Tetragonal RbPN2 from first principles

This crystal was built from KN3 (I4/mcm) by replacing K by Rb, then replacing 33.3% of the N by P in an ordered pattern.

How was it computed?
The geometry is from r2SCAN (our DFT code, 500 eV cutoff) under symmetry constraints. Single-point runs followed with the hybrid HSE06 (Quantum ESPRESSO). Values from PBEsol (our DFT code) follow a separate relaxation.

Computing times, on virtual CPUs of a shared AMD EPYC server
Method | k-points | One run
r2SCAN (our DFT code) | 6×6×6 | 30 s on 1 CPU
PBEsol (our DFT code) | 6×6×6 | 20 s on 1 CPU
HSE06 (Quantum ESPRESSO) | 3×3×3 | not given
One run is the wall time to compute the 8-atom cell from scratch, at fixed geometry with those k-points, plus any analysis of its bands, orbitals and charges, which differs between methods.

The formation energy's elemental references include orthorhombic P.

What does the calculation predict?
Band gap (eV): r2SCAN gives 1.69, HSE06 gives 2.49, PBEsol gives 1.16
Formation energy (eV/atom): r2SCAN gives 0.031, PBEsol gives 0.118
Volume per atom (Å³): r2SCAN gives 20.82, PBEsol gives 20.09
Mean static permittivity: r2SCAN gives 5.8
Bulk modulus (GPa): PBEsol gives 20
Harmonic-mean electron mass (m_e): r2SCAN gives 0.449, PBEsol gives 0.401

In r2SCAN the gap is indirect; the valence edge is mainly N p; the conduction edge is mainly Rb s and N p. LDA in the program VASP disagrees on the volume per atom, giving 18.46 Å³. The cohesive energies that follow leave out zero-point motion and spin-orbit coupling. Auxiliary-field quantum Monte Carlo (AFQMC, in our DFT code with VASP) gives a cohesive energy of 3.46 ± 0.07 eV/atom at the r2SCAN geometry, while PBEsol gives 3.76, r2SCAN gives 3.38, Hartree-Fock gives 1.12 and the RPA on Hartree-Fock's orbitals gives 2.89.

What is known of its stability?
At 0 K, r2SCAN finds no imaginary vibration at the zone centre, though the machine-learned potential PET-OMat-S+D3(BJ) finds it unstable, with imaginary vibration in a supercell of 64 atoms (down to 37i cm⁻¹). In r2SCAN it is unstable against its elements.

Where are the atoms?
Tetragonal, I4/mcm (No. 140), with a = 6.688 Å, c = 7.448 Å
P 4d (0, 1/2, 0)
N 8h (0.160, 0.340, 0)
Rb 4a (0, 0, 1/4)